Au5Ag6Sb3 (P3m1)

Au5Ag6Sb3 was modelled from Au5Ag6In3 (P3m1; itself made from Ag by substitution) by replacing In by Sb.

Method
VASP relaxed the cell in PBEsol, with PBE PAW potentials (Ag, Sb, Au), a 450 eV cutoff, Gaussian smearing of 0.1 eV. A copy was also relaxed with the machine-learned potential SevenNet-0.

Computing times, on virtual CPUs of a shared server
Method | k-points | One run
PBEsol (VASP) | 12×12×1 | 4.4 min on 1 CPU
r2SCAN (VASP) | 12×12×1 | 12 min on 8 CPUs
SevenNet-0 | n/a | under 1 s on 1 CPU
One run is the wall time to compute the 14-atom cell from scratch, at fixed geometry with those k-points, plus any analysis of its bands, orbitals and charges, which differs between methods.

A machine-learned potential finds that this structure, once disturbed, distorts and gains at least 78 meV per atom. The density of states is a broadened average over interpolated bands, and can be 20% or more from the value at the Fermi level itself. The orbitals' densities at the program's own Fermi level add up to more than the PBEsol density of states. Two such values in three are over 10% too low, and some by half.

Structure
The crystal is trigonal (P3m1). Its primitive cell in extended XYZ format, in Å:
14
Lattice="-1.5111 -2.6174 0 3.0223 0 0 0 0 33.343" pbc="T T T"
Ag 0 0 3.187
Ag 0 -1.745 10.591
Ag 0 -1.745 15.742
Ag 0 0 17.974
Ag 0 -1.745 25.331
Ag 0 0 27.556
Sb 0 0 7.984
Sb 0 0 13.197
Sb 0 -1.745 20.525
Au 0 -1.745 0.958
Au 0 -1.745 5.436
Au 0 0 23.08
Au 0 -1.745 29.791
Au 0 0 32.048

Stability
At 0 K, SevenNet-0 finds a vibration that is very soft or unstable. In PBEsol it is unstable against its elements.

Properties
Method | Formation energy (eV/atom) | Volume per atom (Å³) | Density of states within 0.4 eV of E_F (states/eV per atom)
PBEsol | 0.132 | 18.84 | 0.33
SevenNet-0 | 0.104 | 20.44 | n/a

It has no band gap in PBEsol.